Relaxed structures: MgNi9Sb2

One point defect at a time was put into MgNi9Sb2: Ni-on-Mg antisite; Sb vacancy. The perfect cell has 48 atoms. Its lattice was held, and the atoms relaxed.

MgNi9Sb2 (P4/mmm), spin-polarized, relaxed in PBEsol:
{"group": "P4/mmm", "cell": {"a": 3.663, "c": 10.87}, "sites": [["Mg", "1a", 0, 0, 0], ["Ni", "1c", 0.5, 0.5, 0], ["Ni", "2e", 0, 0.5, 0.5], ["Ni", "2h", 0.5, 0.5, 0.3358], ["Ni", "4i", 0, 0.5, 0.1638], ["Sb", "2g", 0, 0, 0.3267]]}

MgNi9Sb2 (P4/mmm), spin-polarized, relaxed in r2SCAN (doubtful):
{"group": "P4/mmm", "cell": {"a": 3.673, "c": 10.92}, "sites": [["Mg", "1a", 0, 0, 0], ["Ni", "1c", 0.5, 0.5, 0], ["Ni", "2e", 0, 0.5, 0.5], ["Ni", "2h", 0.5, 0.5, 0.3357], ["Ni", "4i", 0, 0.5, 0.163], ["Sb", "2g", 0, 0, 0.3271]]}

A neutral Ni-on-Mg antisite in MgNi9Sb2 (P4/mmm), 48-atom cell, spin-polarized, relaxed in PBEsol:
{"group": "I4/mmm", "cell": {"a": 7.325, "c": 21.739}, "sites": [["Mg", "2b", 0, 0, 0.5], ["Mg", "4c", 0, 0.5, 0], ["Ni", "2a", 0, 0, 0], ["Ni", "8h", 0.243, 0.243, 0], ["Ni", "16m", 0.2496, 0.2496, 0.1673], ["Ni", "16n", 0, 0.2438, 0.0799], ["Ni", "16n", 0, 0.25, 0.419], ["Ni", "16n", 0, 0.2519, 0.2502], ["Sb", "4e", 0, 0, 0.1649], ["Sb", "4e", 0, 0, 0.3365], ["Sb", "8g", 0, 0.5, 0.1616]]}

A neutral Ni-on-Mg antisite in MgNi9Sb2 (P4/mmm), 48-atom cell, spin-polarized, relaxed in r2SCAN (doubtful):
{"group": "I4/mmm", "cell": {"a": 7.347, "c": 21.84}, "sites": [["Mg", "2b", 0, 0, 0.5], ["Mg", "4c", 0, 0.5, 0], ["Ni", "2a", 0, 0, 0], ["Ni", "8h", 0.244, 0.244, 0], ["Ni", "16m", 0.2496, 0.2496, 0.1674], ["Ni", "16n", 0, 0.2444, 0.0794], ["Ni", "16n", 0, 0.2499, 0.4193], ["Ni", "16n", 0, 0.2518, 0.2501], ["Sb", "4e", 0, 0, 0.1649], ["Sb", "4e", 0, 0, 0.3363], ["Sb", "8g", 0, 0.5, 0.1617]]}

A neutral Sb vacancy in MgNi9Sb2 (P4/mmm), 48-atom cell, spin-polarized, relaxed in PBEsol:
{"group": "I4mm", "cell": {"a": 7.325, "c": 21.739}, "sites": [["Mg", "2a", 0, 0, 0.4995], ["Mg", "2a", 0, 0, 0.9998], ["Mg", "4b", 0, 0.5, 0.0028], ["Ni", "8c", 0.2438, 0.2438, 0.1672], ["Ni", "8c", 0.2488, 0.2488, 0.0007], ["Ni", "8c", 0.2499, 0.2499, 0.3321], ["Ni", "8d", 0, 0.2384, 0.0854], ["Ni", "8d", 0, 0.2442, 0.2472], ["Ni", "8d", 0, 0.248, 0.5826], ["Ni", "8d", 0, 0.2497, 0.7494], ["Ni", "8d", 0, 0.2515, 0.4178], ["Ni", "8d", 0, 0.2524, 0.9183], ["Sb", "2a", 0, 0, 0.3342], ["Sb", "2a", 0, 0, 0.6646], ["Sb", "2a", 0, 0, 0.8366], ["Sb", "4b", 0, 0.5, 0.1631], ["Sb", "4b", 0, 0.5, 0.3336]]}

A neutral Sb vacancy in MgNi9Sb2 (P4/mmm), 48-atom cell, spin-polarized, relaxed in r2SCAN (doubtful):
{"group": "I4mm", "cell": {"a": 7.347, "c": 21.84}, "sites": [["Mg", "2a", 0, 0, 0.4995], ["Mg", "2a", 0, 0, 0.9995], ["Mg", "4b", 0, 0.5, 0.0029], ["Ni", "8c", 0.2436, 0.2436, 0.1671], ["Ni", "8c", 0.249, 0.249, 0.0007], ["Ni", "8c", 0.2498, 0.2498, 0.3321], ["Ni", "8d", 0, 0.2382, 0.0848], ["Ni", "8d", 0, 0.2437, 0.2471], ["Ni", "8d", 0, 0.2477, 0.5824], ["Ni", "8d", 0, 0.2493, 0.7496], ["Ni", "8d", 0, 0.2516, 0.4182], ["Ni", "8d", 0, 0.2531, 0.9186], ["Sb", "2a", 0, 0, 0.334], ["Sb", "2a", 0, 0, 0.665], ["Sb", "2a", 0, 0, 0.8368], ["Sb", "4b", 0, 0.5, 0.1634], ["Sb", "4b", 0, 0.5, 0.3333]]}
